Relaxed structures: SrAuCuSi2

Films of SrAuCuSi2 with (100) faces were cut to different thicknesses. Each has the bulk's composition, and bare surfaces. The in-plane lattice was held at the bulk's, and all atoms relaxed.

SrAuCuSi2 (I-4m2), relaxed in PBEsol:
{"group": "I-4m2", "cell": {"a": 4.243, "c": 10.065}, "sites": [["Au", "2d", 0, 0.5, 0.75], ["Cu", "2c", 0, 0.5, 0.25], ["Si", "4e", 0, 0, 0.3806], ["Sr", "2a", 0, 0, 0]]}

SrAuCuSi2 (I-4m2), relaxed in r2SCAN+SOC:
{"group": "I-4m2", "cell": {"a": 4.276, "c": 10.114}, "sites": [["Au", "2d", 0, 0.5, 0.75], ["Cu", "2c", 0, 0.5, 0.25], ["Si", "4e", 0, 0, 0.3807], ["Sr", "2a", 0, 0, 0]]}

The (100) surface of SrAuCuSi2 (I-4m2), 4.2 Å film, relaxed in r2SCAN:
10
Lattice="4.2831 0 0 0 10.1218 0 0 0 15.1216" pbc="T T F"
Sr 2.142 5.149 6.331
Si 2.142 1.177 6.385
Si 2.142 8.941 6.493
Cu 0 2.251 6.756
Au 0 7.787 6.784
Au 2.142 2.726 8.338
Cu 2.142 7.311 8.365
Si 0 3.88 8.628
Si 0 6.238 8.737
Sr 0 0.088 8.791

The (100) surface of SrAuCuSi2 (I-4m2), 4.2 Å film, relaxed in PBEsol:
10
Lattice="4.2431 0 0 0 10.0654 0 0 0 15.1216" pbc="T T F"
Si 2.122 1.213 6.437
Sr 2.122 5.06 6.363
Si 2.122 8.895 6.468
Au 0 7.728 6.697
Cu 0 2.267 6.797
Cu 2.122 7.3 8.325
Au 2.122 2.695 8.425
Si 0 3.862 8.654
Si 0 6.246 8.685
Sr 0 0.027 8.759

The (100) surface of SrAuCuSi2 (I-4m2), 4.2 Å film, relaxed in r2SCAN+SOC:
10
Lattice="4.2761 0 0 0 10.1142 0 0 0 15.1216" pbc="T T F"
Si 2.138 1.152 6.348
Sr 2.138 5.206 6.326
Si 2.138 8.913 6.535
Cu 0 2.233 6.698
Au 0 7.78 6.855
Au 2.138 2.723 8.266
Cu 2.138 7.29 8.423
Si 0 3.856 8.587
Sr 0 0.149 8.796
Si 0 6.209 8.774

The (100) surface of SrAuCuSi2 (I-4m2), 6.4 Å film, relaxed in r2SCAN:
15
Lattice="4.2831 0 0 0 10.1218 0 0 0 17.2431" pbc="T T F"
Si 2.142 1.232 6.319
Si 2.142 8.988 6.343
Sr 2.142 5.066 6.448
Cu 0 2.317 6.736
Au 0 7.771 6.671
Sr 0 0.006 8.622
Au 2.142 2.538 8.622
Si 0 3.841 8.622
Si 0 6.234 8.622
Cu 2.142 7.487 8.622
Cu 0 2.317 10.507
Au 0 7.771 10.572
Sr 2.142 5.066 10.796
Si 2.142 1.232 10.924
Si 2.142 8.988 10.9

The (100) surface of SrAuCuSi2 (I-4m2), 6.4 Å film, relaxed in PBEsol:
15
Lattice="4.2431 0 0 0 10.0654 0 0 0 17.2431" pbc="T T F"
Si 2.122 1.242 6.327
Si 2.122 8.927 6.362
Sr 2.122 5.033 6.466
Cu 0 2.316 6.739
Au 0 7.715 6.675
Sr 0 0.002 8.622
Au 2.122 2.505 8.622
Si 0 3.814 8.622
Si 0 6.203 8.622
Cu 2.122 7.466 8.622
Cu 0 2.316 10.504
Au 0 7.715 10.568
Sr 2.122 5.033 10.777
Si 2.122 1.242 10.916
Si 2.122 8.927 10.881

The (100) surface of SrAuCuSi2 (I-4m2), 6.4 Å film, relaxed in r2SCAN+SOC:
15
Lattice="4.2761 0 0 0 10.1142 0 0 0 17.2431" pbc="T T F"
Si 2.138 1.231 6.327
Sr 2.138 5.072 6.441
Si 2.138 8.965 6.35
Cu 0 2.319 6.738
Au 0 7.76 6.674
Sr 0 0.005 8.622
Au 2.138 2.537 8.622
Si 0 3.839 8.622
Si 0 6.234 8.622
Cu 2.138 7.489 8.622
Cu 0 2.319 10.505
Au 0 7.76 10.569
Sr 2.138 5.072 10.802
Si 2.138 1.231 10.917
Si 2.138 8.965 10.893

The (100) surface of SrAuCuSi2 (I-4m2), 8.5 Å film, relaxed in r2SCAN:
20
Lattice="4.2831 0 0 0 10.1218 0 0 0 19.3647" pbc="T T F"
Si 2.142 1.263 6.364
Sr 2.142 5.032 6.407
Si 2.142 8.991 6.407
Au 0 7.789 6.62
Cu 0 2.32 6.71
Si 0 6.235 8.539
Si 0 3.834 8.583
Cu 2.142 7.567 8.56
Sr 0 0.012 8.672
Au 2.142 2.507 8.661
Sr 2.142 5.073 10.692
Au 0 7.568 10.704
Si 2.142 1.175 10.826
Cu 0 2.506 10.804
Si 2.142 8.895 10.781
Au 2.142 2.728 12.744
Cu 2.142 7.381 12.655
Si 0 3.93 12.958
Si 0 6.324 13
Sr 0 10.092 12.958

The (100) surface of SrAuCuSi2 (I-4m2), 8.5 Å film, relaxed in PBEsol:
20
Lattice="4.2431 0 0 0 10.0654 0 0 0 19.3647" pbc="T T F"
Si 2.122 1.266 6.383
Sr 2.122 5.004 6.447
Si 2.122 8.937 6.437
Au 0 7.731 6.633
Cu 0 2.32 6.731
Si 0 3.809 8.61
Si 0 6.205 8.553
Cu 2.122 7.531 8.582
Sr 0 0.007 8.674
Au 2.122 2.484 8.664
Sr 2.122 5.04 10.691
Au 0 7.517 10.701
Si 2.122 1.172 10.812
Cu 0 2.498 10.783
Si 2.122 8.842 10.755
Cu 2.122 7.353 12.634
Au 2.122 2.698 12.731
Si 0 3.904 12.928
Sr 0 10.036 12.918
Si 0 6.299 12.981

The (100) surface of SrAuCuSi2 (I-4m2), 8.5 Å film, relaxed in r2SCAN+SOC:
20
Lattice="4.2761 0 0 0 10.1142 0 0 0 19.3647" pbc="T T F"
Si 2.138 1.245 6.35
Sr 2.138 5.072 6.407
Si 2.138 8.953 6.396
Au 0 7.772 6.633
Cu 0 2.308 6.716
Au 2.138 2.517 8.601
Si 0 3.835 8.59
Si 0 6.252 8.573
Cu 2.138 7.556 8.561
Sr 0 0.004 8.674
Sr 2.138 5.061 10.691
Si 2.138 1.195 10.792
Cu 0 2.499 10.804
Au 0 7.574 10.763
Si 2.138 8.892 10.774
Cu 2.138 7.365 12.649
Au 2.138 2.715 12.732
Sr 0 0.015 12.957
Si 0 3.896 12.969
Si 0 6.302 13.015
